Computed properties of ZrHf2S4Se2 (P3m1)

This crystal was derived from ZrSn2S4Se2 (P3m1; itself made from SnS2 by substitution) by replacing Sn by Hf.

We optimised the atoms and lattice with plane-wave PBE+D3(BJ) in GPAW, keeping the symmetry. We then ran the hybrid HSE06 (VASP) on the result. For comparison we relaxed it with the machine-learned potential PET-OMat-S+D3(BJ).

Computing times, on virtual CPUs of a shared server
Method | k-points | One run
PBE+D3(BJ) (GPAW) | 9×9×2 | 1.9 min on 2 CPUs
rSCAN (GPAW) | 9×9×2 | 4.2 min on 4 CPUs
HSE06 (VASP) | 5×5×1 | not given
PET-OMat-S+D3(BJ) | n/a | under 1 s on 1 CPU
One run is the wall time to compute the 9-atom cell from scratch, at fixed geometry with those k-points, plus any analysis of its bands, orbitals and charges, which differs between methods.

The HSE06 k-mesh misses a band edge, which was reached by a step of 0.09 eV along the PBE+D3(BJ) bands. The formation energy's elemental references include the S8 molecule.

The crystal is trigonal (P3m1). Its primitive cell in fractional coordinates:
a, b, c = 3.65, 3.65, 17.551 Å; α, β, γ = 90°, 90°, 120°
S 0.3333 0.6667 0.4227
S 0.6667 0.3333 0.5851
S 0.3333 0.6667 0.7489
S 0.6667 0.3333 0.9097
Se 0.3333 0.6667 0.0852
Se 0.6667 0.3333 0.2488
Zr 0 0 0.9906
Hf 0 0 0.3422
Hf 0 0 0.667

Property | Method and value
Band gap (eV) | PBE+D3(BJ) gives 0.42, HSE06 gives 1.11
Formation energy (eV/atom) | PBE+D3(BJ) gives −1.580, PET-OMat-S+D3(BJ) gives −1.578
Volume per atom (Å³) | PBE+D3(BJ) gives 22.50, PET-OMat-S+D3(BJ) gives 22.49
Bulk modulus (GPa) | PET-OMat-S+D3(BJ) gives 41

In PBE+D3(BJ) the gap is indirect; the valence edge is mainly Se p and S p; the conduction edge is mainly Zr d and Hf d.

At 0 K, PET-OMat-S+D3(BJ) finds no imaginary vibration in a supercell of 36 atoms.